Tetragonal Tl2Pb2Br3I3 from first principles

Tl2Pb2Br3I3 was modelled from Cs2Pb2Br3I3 (P-4m2; itself made from CsPbBr3 by substitution) by replacing Cs by K, then replacing K by Tl.

Structure relaxed by PBE in the program GPAW. Also run on that structure: the hybrid PBE0@PBE (GPAW). Relaxed separately: the machine-learned potential PET-OMat-S.

Computing times, on virtual CPUs of a shared server
Method | k-points | One run
PBE (GPAW) | 4×4×2 | 2.9 min on 2 CPUs
SCAN (VASP) | 4×4×2 | not given
PBE0@PBE (GPAW) | 3×3×1 | 50 s on 4 CPUs
PET-OMat-S | n/a | under 1 s on 1 CPU
One run is the wall time to compute the 10-atom cell from scratch, at fixed geometry with those k-points, plus any analysis of its bands, orbitals and charges, which differs between methods.

A machine-learned potential finds that this structure, once disturbed, distorts and gains at least 95 meV per atom. The PBE0@PBE k-mesh misses a band edge, which was reached by a step of 0.16 eV along the PBE bands. Spin-orbit coupling is left out of the properties listed below, though the crystal holds I, Pb and Tl. The formation energy's elemental references include the Br2 molecule and the I2 molecule. In PBE, the conduction edge lies off the points of symmetry and was only roughly located, which at times puts the electron mass 10% or more off. A review of the runs doubts the band gap from PBE0@PBE (GPAW), as the step to a band edge, which was taken from another method's bands, may not hold here.

The crystal is tetragonal (P-4m2). Its primitive cell in extended XYZ format, in Å:
10
Lattice="6.0321 0 0 0 6.0321 0 0 0 12.5876" pbc="T T T"
Br 3.016 0 3.95
Br 0 3.016 8.637
Br 3.016 3.016 6.294
I 0 3.016 2.545
I 3.016 3.016 0
I 3.016 0 10.043
Tl 0 0 0
Tl 0 0 6.294
Pb 3.016 3.016 3.339
Pb 3.016 3.016 9.249

Property | Method and value
Band gap (eV) | PBE gives 1.93, PBE0@PBE gives 3.36
Formation energy (eV/atom) | PBE gives −0.775, PET-OMat-S gives −0.808
Volume per atom (Å³) | PBE gives 45.80, PET-OMat-S gives 45.81
Harmonic-mean electron mass (m_e) | PBE gives 0.270

In PBE the gap is indirect; the valence edge is mainly I p, Pb s and Br p; the conduction edge is mainly Pb p. PBEsol in the program VASP disagrees on the volume per atom, giving 42.55 Å³.

At 0 K, PET-OMat-S finds it unstable, with imaginary vibration at the zone centre (down to 34i cm⁻¹).